WVS2Se2 (P-6m2)

WVS2Se2 was built from WMoS2Se2 (P-6m2; itself made from MoS2 by substitution) by replacing Mo by Nb, then replacing Nb by V.

Method
PBE+D3(BJ): plane-wave DFT (VASP), gave the structure
LDA (VWN): all-electron DFT (FLEUR), at the PBE+D3(BJ) geometry

Computing times, on virtual CPUs of a shared server
Method | k-points | One run
PBE+D3(BJ) (VASP) | 13×13×3 | not given
LDA (VWN) (FLEUR) | 13×13×3 | 8.9 min on 6 CPUs
r2SCAN (GPAW) | 13×13×3 | not given
One run is the wall time to compute the 6-atom cell from scratch, at fixed geometry with those k-points, plus any analysis of its bands, orbitals and charges, which differs between methods.

The density of states is a broadened average over interpolated bands, and can be 20% or more from the value at the Fermi level itself. The formation energy's elemental references include the S8 molecule. Bulk WVS2Se2 was computed with parallel spins. At its relaxed geometry under PBE+D3(BJ), the lower of two antiparallel starts ends within 15 meV per magnetic atom, so the true order is left open.

Structure
The crystal is hexagonal (P-6m2). Its primitive cell in extended XYZ format, in Å:
6
Lattice="3.207 0 0 -1.6035 2.7774 0 0 0 12.3052" pbc="T T T"
S 0 1.852 1.556
S 0 1.852 10.749
Se 1.604 0.926 4.532
Se 1.604 0.926 7.773
V 0 1.852 6.153
W 1.604 0.926 0

Properties
Property | PBE+D3(BJ) | LDA (VWN)
Formation energy (eV/atom) | −0.807 | n/a
Spin moment per atom (μB) | 0.14 | 0.09
Volume per atom (Å³) | 18.27 | n/a
Density of states at E_F (states/eV per atom) | 0.24 | 0.42

It has no band gap in PBE+D3(BJ), and the states at the Fermi level are mainly V d.